Relaxed structures: SiS2

In SiS2, one Si atom in 8 was replaced by Li or Au. All runs used one cell of 24 atoms, in which the atoms and the lattice relaxed.

Li substituting for Si in SiS2 (I-42d), 1 in 8, spin-polarized, relaxed in r2SCAN (VASP):
24
Lattice="5.5049 5.0146 0.0137 -5.8499 5.3622 0.034 5.6597 -0.1338 9.1192" pbc="T T T"
S 0.658 3.415 0.946
S -0.762 1.872 0.959
S -1.413 6.492 1.052
S 0.948 9.199 1.078
Si -0.233 7.833 2.221
S 1.938 1.087 3.309
S 4.234 3.662 3.325
S -1.997 4.278 3.418
Li 5.036 6.026 3.5
S 1.056 6.688 3.466
Si 2.93 2.392 4.549
Si 2.339 8.05 4.562
S 1.557 3.773 5.472
S 3.739 6.684 5.548
S 4.143 1.318 5.949
S 7.013 3.76 5.965
Si 2.654 5.173 6.654
Si 8.339 5.04 7.02
S 4.027 4.002 7.762
S 1.304 6.388 7.756
S 7.001 6.19 8.251
S 3.838 9.223 8.25
Si 5.421 4.989 9.032
Si -0.079 5.387 9.017

Li substituting for Si in SiS2 (I-42d), 1 in 8, spin-polarized, relaxed in PBEsol (GPAW):
24
Lattice="5.4623 4.963 0.0064 -5.7882 5.2888 0.0491 5.5899 -0.1169 9.0714" pbc="T T T"
S -0.772 1.859 0.982
S 0.697 3.363 0.961
S -1.436 6.412 1.049
S 1.004 9.078 1.081
Si -0.222 7.736 2.22
S 1.961 1.041 3.237
S 4.189 3.674 3.293
S -1.996 4.235 3.367
Li 5.014 6.029 3.499
S 1.031 6.554 3.481
Si 2.914 2.369 4.513
Si 2.305 7.963 4.541
S 1.502 3.723 5.436
S 3.729 6.639 5.561
S 4.147 1.295 5.911
S 6.886 3.753 5.917
Si 2.618 5.113 6.634
Si 8.251 5.002 6.977
S 3.98 3.905 7.734
S 1.275 6.362 7.728
S 6.93 6.187 8.208
S 3.784 9.075 8.231
Si 5.37 4.945 8.988
Si -0.095 5.321 8.993

Au substituting for Si in SiS2 (I-42d), 1 in 8, spin-polarized, relaxed in r2SCAN (VASP):
{"group": "I-4", "cell": {"a": 8.141, "c": 16.541}, "sites": [["Au", "2b", 0, 0, 0.5], ["S", "8g", 0.0092, 0.7769, 0.9329], ["S", "8g", 0.0127, 0.2697, 0.1886], ["S", "8g", 0.0308, 0.2705, 0.687], ["S", "8g", 0.0442, 0.7326, 0.4507], ["Si", "2a", 0, 0, 0], ["Si", "2c", 0, 0.5, 0.25], ["Si", "2d", 0, 0.5, 0.75], ["Si", "8g", 0.239, 0.244, 0.1235]]}

Au substituting for Si in SiS2 (I-42d), 1 in 8, spin-polarized, relaxed in PBEsol (GPAW):
{"group": "I-4", "cell": {"a": 8.055, "c": 16.397}, "sites": [["Au", "2b", 0, 0, 0.5], ["S", "8g", 0.0045, 0.7724, 0.9327], ["S", "8g", 0.0071, 0.2658, 0.188], ["S", "8g", 0.0274, 0.2657, 0.6873], ["S", "8g", 0.0407, 0.7272, 0.4518], ["Si", "2a", 0, 0, 0], ["Si", "2c", 0, 0.5, 0.25], ["Si", "2d", 0, 0.5, 0.75], ["Si", "8g", 0.2385, 0.2446, 0.1233]]}
